Hexagonal BaNiSe3 from first principles

BaNiSe3 was modelled from BaNiO3 (P63mc) by replacing O by Se.

How was it computed?
The geometry is from PBEsol (our DFT code, 420 eV cutoff) under symmetry constraints. Single-point runs followed with r2SCAN (GPAW) and TASK (VASP). Values from the machine-learned potential PET-OMAD-S follow a separate relaxation.

Computing times, on virtual CPUs of a shared AMD EPYC server
Method | k-points | One run
PBEsol (our DFT code) | 6×6×6 | 56 s on 1 CPU
r2SCAN (GPAW) | 6×6×6 | not given
TASK (VASP) | 6×6×6 | not given
HISS (our DFT code) | 6×6×6 | 99 s on 12 CPUs
PET-OMAD-S | n/a | under 1 s on 1 CPU
PBEsol+DMFT (w2dynamics) | 6×6×6 | not given
One run is the wall time to compute the 10-atom cell from scratch, at fixed geometry with those k-points, plus any analysis of its bands, orbitals and charges, which differs between methods. DMFT's k-points and times are for primitive cells, which can have fewer atoms, and one run covers its bands and all the iterations of its loop.

A machine-learned potential finds that this structure, once disturbed, distorts and gains at least 15 meV per atom. PBEsol: This metal's phonons change too much with the k-mesh or smearing to give. The properties listed below are for a state with no moment on Ni. TASK is a meta-GGA for band gaps, whose exchange depends strongly on the kinetic energy density, with LDA correlation. The density of states is a broadened average over interpolated bands, and can be 20% or more from the value at the Fermi level itself.

Where are the atoms?
data_BaNiSe3
_symmetry_space_group_name_H-M 'P63/mmc'
_symmetry_Int_Tables_number 194
_cell_length_a 6.563
_cell_length_b 6.563
_cell_length_c 6.147
_cell_angle_alpha 90
_cell_angle_beta 90
_cell_angle_gamma 120
loop_
_atom_site_label
_atom_site_fract_x
_atom_site_fract_y
_atom_site_fract_z
Se1 0.1642 0.3285 0.25
Ni1 0 0 0
Ba1 0.6667 0.3333 0.25

What is known of its stability?
At 0 K, PBEsol finds almost no stiffness against one strain.

What does the calculation predict?
Property | Method and value
Formation energy (eV/atom) | PBEsol gives −0.895
Volume per atom (Å³) | PBEsol gives 22.93, PET-OMAD-S gives 22.83
Density of states at E_F (states/eV per atom) | PBEsol gives 0.76, r2SCAN gives 0.64, TASK gives 0.61

It has no band gap in PBEsol, and the states at the Fermi level are mainly Se p and Ni d. The hybrid HISS in our DFT code disagrees on the volume per atom, giving 24.60 Å³. Dynamical mean-field theory (PBEsol+DMFT in w2dynamics; U = 8.9 eV and J = 0.93 eV on Ni d; a static U of 3 eV on Se p) describes the paramagnet at 600 K. Such results depend on U and J, and some true Mott insulators stay metals. The paramagnet is a Fermi liquid. It has a mass enhancement of 1.1 and no large unscreened d moment.